Relaxed structures: SrAgBr6

In SrAgBr6, a fraction x of the Br atoms was replaced by I. Every composition used one cell of 8 atoms with 6 of these sites, and the atoms and the lattice relaxed.

SrAgBr6 (P-1), relaxed in SOGGA (VASP):
{"group": "P-1", "cell": {"a": 4.635, "b": 7.523, "c": 7.836, "alpha": 95.64, "beta": 92.83, "gamma": 92.19}, "sites": [["Ag", "1a", 0, 0, 0], ["Br", "2i", 0.0006, 0.6911, 0.8344], ["Br", "2i", 0.4018, 0.1114, 0.8112], ["Br", "2i", 0.45, 0.3788, 0.5898], ["Sr", "1e", 0.5, 0.5, 0]]}

SrAgBr6 (P-1), relaxed in HSE06 (our DFT code):
{"group": "P-1", "cell": {"a": 4.805, "b": 7.568, "c": 8.451, "alpha": 93.94, "beta": 95.17, "gamma": 93.3}, "sites": [["Ag", "1a", 0, 0, 0], ["Br", "2i", 0.0035, 0.3087, 0.1527], ["Br", "2i", 0.3586, 0.1291, 0.8152], ["Br", "2i", 0.4359, 0.3892, 0.5862], ["Sr", "1e", 0.5, 0.5, 0]]}

SrAgBr6 (P-1), relaxed in LDA (SIESTA):
{"group": "P-1", "cell": {"a": 4.392, "b": 7.366, "c": 7.415, "alpha": 80.02, "beta": 88.65, "gamma": 89.37}, "sites": [["Ag", "1a", 0, 0, 0], ["Br", "2i", 0.008, 0.8128, 0.3214], ["Br", "2i", 0.4641, 0.7946, 0.9127], ["Br", "2i", 0.4765, 0.5758, 0.6383], ["Sr", "1f", 0.5, 0, 0.5]]}

SrAgIBr5 (P1), relaxed in SOGGA (VASP):
8
Lattice="4.7052 0.1026 -0.0215 -0.4709 7.6591 0.227 -0.2724 -0.8302 7.9188" pbc="T T T"
Ag 4.701 0.149 -0.01
Sr 2.125 3.808 0.214
Br 4.503 2.289 1.394
Br 2.364 6.629 1.598
Br 2.142 4.433 3.348
Br 1.768 2.466 4.782
Br 1.636 0.306 6.522
I -0.531 4.697 6.607

SrAgIBr5 (P1), relaxed in LDA (SIESTA):
8
Lattice="4.4646 0.1481 0.0999 -0.3666 7.5324 -0.025 -0.059 -1.0556 7.4203" pbc="T T T"
Ag 0.007 0.058 0.062
Sr 2.047 3.738 0.096
Br 4.306 2.337 1.536
Br 2.017 6.669 1.459
Br 2.044 4.4 3.106
Br 1.991 2.197 4.339
I -0.277 4.36 5.9
Br 2.03 -0.043 6.026

SrAgI3Br3 (P1), relaxed in SOGGA (VASP):
8
Lattice="4.5442 0.2686 -0.3731 -0.2201 7.3841 0.4511 -1.059 -0.6142 9.3612" pbc="T T T"
Ag -0.124 7.346 0.549
I 0.03 2.208 1.625
I 2.612 6.334 1.857
Br 2.119 4.329 4.005
I 1.188 2.532 5.661
Br 0.633 0.566 7.722
Br 3.161 5.108 7.769
Sr 1.058 3.288 8.982

SrAgI3Br3 (P1), relaxed in HSE06 (our DFT code):
8
Lattice="4.7667 0.1696 -0.3055 -0.3911 7.5442 0.4961 -0.9222 -0.5701 9.825" pbc="T T T"
Ag -0.348 7.523 0.547
I -0.093 2.254 1.596
I 2.659 6.343 1.975
Br 2.195 4.376 4.343
I 1.312 2.618 5.988
Br 0.779 0.67 8.158
Br 3.498 5.105 8.36
Sr 1.234 3.373 9.496

SrAgI5Br (P1), relaxed in SOGGA (VASP):
8
Lattice="4.8313 0.1195 0.0867 -0.4577 8.2543 0.0253 -0.105 -1.1141 7.9608" pbc="T T T"
Ag -0.416 8.247 0.036
Sr 2.188 4.283 0.183
I 4.63 2.475 1.458
I 2.288 7.331 1.61
Br 2.188 4.701 3.305
I 1.983 2.411 4.729
I 2.025 -0.026 6.404
I -0.35 4.799 6.574

SrAgI6 (P-1), relaxed in SOGGA (VASP):
{"group": "P-1", "cell": {"a": 4.792, "b": 8.17, "c": 8.633, "alpha": 97.51, "beta": 93.09, "gamma": 91.0}, "sites": [["Ag", "1a", 0, 0, 0], ["I", "2i", 0.0068, 0.3085, 0.1689], ["I", "2i", 0.4151, 0.1031, 0.8143], ["I", "2i", 0.4503, 0.3711, 0.5922], ["Sr", "1e", 0.5, 0.5, 0]]}

SrAgI6 (P-1), relaxed in LDA (SIESTA) (doubtful: it relaxed to a cell whose proportions differ from the given one's by over 8%):
{"group": "P-1", "cell": {"a": 4.52, "b": 8.113, "c": 8.25, "alpha": 78.19, "beta": 89.1, "gamma": 89.35}, "sites": [["Ag", "1a", 0, 0, 0], ["I", "2i", 0.0064, 0.8174, 0.3173], ["I", "2i", 0.4811, 0.7955, 0.918], ["I", "2i", 0.4827, 0.5783, 0.6452], ["Sr", "1f", 0.5, 0, 0.5]]}
